Relaxed structures: TiSe2

In TiSe2, every Ti atom was replaced by Zr, Sn or Hf. Each began in the structure of TiSe2, and the atoms and the lattice relaxed within its symmetry.

TiSe2 (R-3m), relaxed in rev-vdW-DF2 (VASP):
{"group": "R-3m", "cell": {"a": 3.51, "c": 18.79}, "sites": [["Se", "6c", 0, 0, 0.2505], ["Ti", "3a", 0, 0, 0]]}

TiSe2 (R-3m), relaxed in LDA (GPAW):
{"group": "R-3m", "cell": {"a": 3.43, "c": 18.27}, "sites": [["Se", "6c", 0, 0, 0.2486], ["Ti", "3a", 0, 0, 0]]}

ZrSe2 (R-3m), relaxed in r2SCAN+D3(BJ) (VASP):
{"group": "R-3m", "cell": {"a": 3.789, "c": 18.977}, "sites": [["Se", "6c", 0, 0, 0.2508], ["Zr", "3a", 0, 0, 0]]}

ZrSe2 (R-3m), relaxed in rev-vdW-DF2 (VASP):
{"group": "R-3m", "cell": {"a": 3.77, "c": 18.995}, "sites": [["Se", "6c", 0, 0, 0.2495], ["Zr", "3a", 0, 0, 0]]}

SnSe2 (R-3m), relaxed in r2SCAN+D3(BJ) (VASP):
{"group": "R-3m", "cell": {"a": 3.824, "c": 18.987}, "sites": [["Se", "6c", 0, 0, 0.2505], ["Sn", "3a", 0, 0, 0]]}

SnSe2 (R-3m), relaxed in rev-vdW-DF2 (VASP):
{"group": "R-3m", "cell": {"a": 3.858, "c": 18.827}, "sites": [["Se", "6c", 0, 0, 0.2484], ["Sn", "3a", 0, 0, 0]]}

HfSe2 (R-3m), relaxed in r2SCAN+D3(BJ) (VASP):
{"group": "R-3m", "cell": {"a": 3.746, "c": 19.027}, "sites": [["Hf", "3a", 0, 0, 0], ["Se", "6c", 0, 0, 0.2517]]}

HfSe2 (R-3m), relaxed in rev-vdW-DF2 (VASP):
{"group": "R-3m", "cell": {"a": 3.737, "c": 19.02}, "sites": [["Hf", "3a", 0, 0, 0], ["Se", "6c", 0, 0, 0.2502]]}

HfSe2 (R-3m), relaxed in LDA (GPAW):
{"group": "R-3m", "cell": {"a": 3.672, "c": 18.632}, "sites": [["Hf", "3a", 0, 0, 0], ["Se", "6c", 0, 0, 0.2492]]}

ZrSe2 (R-3m), held on the lattice of TiSe2, relaxed in r2SCAN+D3(BJ) (VASP):
{"group": "R-3m", "cell": {"a": 3.535, "c": 18.68}, "sites": [["Se", "6c", 0, 0, 0.2441], ["Zr", "3a", 0, 0, 0]]}

ZrSe2 (R-3m), held on the lattice of TiSe2, relaxed in rev-vdW-DF2 (VASP):
{"group": "R-3m", "cell": {"a": 3.51, "c": 18.79}, "sites": [["Se", "6c", 0, 0, 0.2427], ["Zr", "3a", 0, 0, 0]]}
